Relaxed structures: CoRh2Pt

In CoRh2Pt, every Pt atom was replaced by Ni, Pd, Ir or Au. Each began in the structure of CoRh2Pt, and the atoms and the lattice relaxed within its symmetry.

CoRh2Ni (I-4m2), spin-polarized, relaxed in PBEsol:
{"group": "I-4m2", "cell": {"a": 3.607, "c": 7.403}, "sites": [["Co", "2a", 0, 0, 0], ["Ni", "2c", 0, 0.5, 0.25], ["Rh", "2b", 0, 0, 0.5], ["Rh", "2d", 0, 0.5, 0.75]]}

CoRh2Pd (I-4m2), spin-polarized, relaxed in PBEsol:
{"group": "I-4m2", "cell": {"a": 3.741, "c": 7.51}, "sites": [["Co", "2a", 0, 0, 0], ["Pd", "2c", 0, 0.5, 0.25], ["Rh", "2b", 0, 0, 0.5], ["Rh", "2d", 0, 0.5, 0.75]]}

CoRh2Ir (I-4m2), spin-polarized, relaxed in PBEsol:
{"group": "I-4m2", "cell": {"a": 3.735, "c": 7.424}, "sites": [["Co", "2a", 0, 0, 0], ["Ir", "2c", 0, 0.5, 0.25], ["Rh", "2b", 0, 0, 0.5], ["Rh", "2d", 0, 0.5, 0.75]]}

CoRh2Au (I-4m2), spin-polarized, relaxed in PBEsol:
{"group": "I-4m2", "cell": {"a": 3.796, "c": 7.629}, "sites": [["Au", "2c", 0, 0.5, 0.25], ["Co", "2a", 0, 0, 0], ["Rh", "2b", 0, 0, 0.5], ["Rh", "2d", 0, 0.5, 0.75]]}

CoRh2Au (I-4m2), spin-polarized, relaxed in HSE06:
{"group": "I-4m2", "cell": {"a": 3.869, "c": 7.845}, "sites": [["Au", "2c", 0, 0.5, 0.25], ["Co", "2a", 0, 0, 0], ["Rh", "2b", 0, 0, 0.5], ["Rh", "2d", 0, 0.5, 0.75]]}

CoRh2Ni (I-4m2), held on the lattice of CoRh2Pt, spin-polarized, relaxed in r2SCAN:
{"group": "I-4m2", "cell": {"a": 3.795, "c": 7.545}, "sites": [["Co", "2a", 0, 0, 0], ["Ni", "2c", 0, 0.5, 0.25], ["Rh", "2b", 0, 0, 0.5], ["Rh", "2d", 0, 0.5, 0.75]]}

CoRh2Ni (I-4m2), held on the lattice of CoRh2Pt, spin-polarized, relaxed in PBEsol:
{"group": "I-4m2", "cell": {"a": 3.76, "c": 7.489}, "sites": [["Co", "2a", 0, 0, 0], ["Ni", "2c", 0, 0.5, 0.25], ["Rh", "2b", 0, 0, 0.5], ["Rh", "2d", 0, 0.5, 0.75]]}
